Relaxed structures: Se2S

Biaxial strain was applied to Se2S in the (001) plane. Positive strain is tensile. The atoms and the rest of the lattice relaxed, so that the only stress is the imposed one.

Se2S (P21), relaxed in HSE06+D3 (VASP) (doubtful: two programs disagree under rev-vdW-DF2):
{"group": "P2_1", "cell": {"a": 4.372, "b": 8.699, "c": 4.695, "beta": 90.08}, "sites": [["S", "2a", 0.0128, 0.1799, 0.886], ["Se", "2a", 0.0063, 0.9965, 0.5635], ["Se", "2a", 0.3328, 0.0969, 0.2138]]}

Se2S (P21), -1.2% biaxial strain in the (001) plane, relaxed in HSE06+D3 (VASP):
{"group": "P2_1", "cell": {"a": 4.325, "b": 8.584, "c": 4.701, "beta": 90.09}, "sites": [["S", "2a", 0.0118, 0.1811, 0.8857], ["Se", "2a", 0.0049, 0.9952, 0.5636], ["Se", "2a", 0.3352, 0.097, 0.2138]]}

Se2S (P21), -1.2% biaxial strain in the (001) plane, relaxed in rev-vdW-DF2 (VASP) (doubtful: it relaxed to a cell whose proportions differ from the given one's by over 8%):
{"group": "P2_1", "cell": {"a": 3.872, "b": 8.079, "c": 4.821, "beta": 90.06}, "sites": [["S", "2a", 0.0174, 0.1917, 0.8819], ["Se", "2a", 0.0027, 0.9855, 0.567], ["Se", "2a", 0.3933, 0.0961, 0.2147]]}

Se2S (P21), -1.2% biaxial strain in the (001) plane, relaxed in r2SCAN+D3(BJ) (VASP) (doubtful: it relaxed to a cell whose proportions differ from the given one's by over 8%):
{"group": "P2_1", "cell": {"a": 4.062, "b": 8.158, "c": 4.77, "beta": 90.71}, "sites": [["S", "2a", 0.0419, 0.8119, 0.1088], ["Se", "2a", 0.0208, 0.0099, 0.4262], ["Se", "2a", 0.3803, 0.9049, 0.7812]]}

Se2S (P21), -2.4% biaxial strain in the (001) plane, relaxed in HSE06+D3 (VASP):
{"group": "P2_1", "cell": {"a": 4.273, "b": 8.48, "c": 4.709, "beta": 90.09}, "sites": [["S", "2a", 0.0203, 0.8176, 0.1138], ["Se", "2a", 0.0105, 0.0055, 0.4356], ["Se", "2a", 0.346, 0.9036, 0.7864]]}

Se2S (P21), -2.4% biaxial strain in the (001) plane, relaxed in rev-vdW-DF2 (VASP) (doubtful: it relaxed to a cell whose proportions differ from the given one's by over 8%):
{"group": "P2_1", "cell": {"a": 3.825, "b": 7.981, "c": 4.839, "beta": 90.04}, "sites": [["S", "2a", 0.0213, 0.1928, 0.8822], ["Se", "2a", 0.0057, 0.9844, 0.5677], ["Se", "2a", 0.4024, 0.0961, 0.2154]]}

Se2S (P21), -2.4% biaxial strain in the (001) plane, relaxed in r2SCAN+D3(BJ) (VASP) (doubtful: it relaxed to a cell whose proportions differ from the given one's by over 8%):
{"group": "P2_1", "cell": {"a": 4.013, "b": 8.059, "c": 4.783, "beta": 90.75}, "sites": [["S", "2a", 0.0451, 0.8108, 0.1092], ["Se", "2a", 0.0226, 0.0109, 0.426], ["Se", "2a", 0.3869, 0.905, 0.7813]]}

Se2S (P21), -3.6% biaxial strain in the (001) plane, relaxed in HSE06+D3 (VASP) (doubtful: two programs disagree under rev-vdW-DF2):
{"group": "P2_1", "cell": {"a": 4.22, "b": 8.375, "c": 4.718, "beta": 90.03}, "sites": [["S", "2a", 0.0203, 0.8165, 0.114], ["Se", "2a", 0.0107, 0.0068, 0.4353], ["Se", "2a", 0.3501, 0.9034, 0.7859]]}

Se2S (P21), -3.6% biaxial strain in the (001) plane, relaxed in rev-vdW-DF2 (VASP) (doubtful: it relaxed to a cell whose proportions differ from the given one's by over 8%):
{"group": "P2_1", "cell": {"a": 3.778, "b": 7.883, "c": 4.861, "beta": 90.04}, "sites": [["S", "2a", 0.0233, 0.1938, 0.8819], ["Se", "2a", 0.0072, 0.9834, 0.5678], ["Se", "2a", 0.4098, 0.0961, 0.2156]]}

Se2S (P21), -3.6% biaxial strain in the (001) plane, relaxed in r2SCAN+D3(BJ) (VASP) (doubtful: it relaxed to a cell whose proportions differ from the given one's by over 8%):
{"group": "P2_1", "cell": {"a": 3.963, "b": 7.96, "c": 4.799, "beta": 90.64}, "sites": [["S", "2a", 0.0465, 0.8098, 0.1092], ["Se", "2a", 0.0241, 0.0121, 0.4256], ["Se", "2a", 0.3925, 0.9048, 0.7804]]}

Se2S (P21), -3.6% biaxial strain in the (001) plane, other dimensions held, relaxed in HSE06+D3 (VASP):
{"group": "P2_1", "cell": {"a": 4.22, "b": 8.375, "c": 4.695, "beta": 90.03}, "sites": [["S", "2a", 0.0188, 0.1838, 0.8871], ["Se", "2a", 0.0094, 0.9928, 0.5657], ["Se", "2a", 0.3498, 0.0966, 0.2155]]}

Se2S (P21), -3.6% biaxial strain in the (001) plane, other dimensions held, relaxed in rev-vdW-DF2 (VASP) (doubtful: it relaxed to a cell whose proportions differ from the given one's by over 8%):
{"group": "P2_1", "cell": {"a": 3.778, "b": 7.883, "c": 4.804, "beta": 90.08}, "sites": [["S", "2a", 0.0207, 0.1949, 0.8831], ["Se", "2a", 0.0054, 0.9824, 0.5694], ["Se", "2a", 0.4115, 0.096, 0.2173]]}

Se2S (P21), -3.6% biaxial strain in the (001) plane, other dimensions held, relaxed in r2SCAN+D3(BJ) (VASP):
{"group": "P2_1", "cell": {"a": 3.963, "b": 7.96, "c": 4.757, "beta": 90.69}, "sites": [["S", "2a", 0.0452, 0.8091, 0.1089], ["Se", "2a", 0.0223, 0.0126, 0.4252], ["Se", "2a", 0.3933, 0.9049, 0.7802]]}
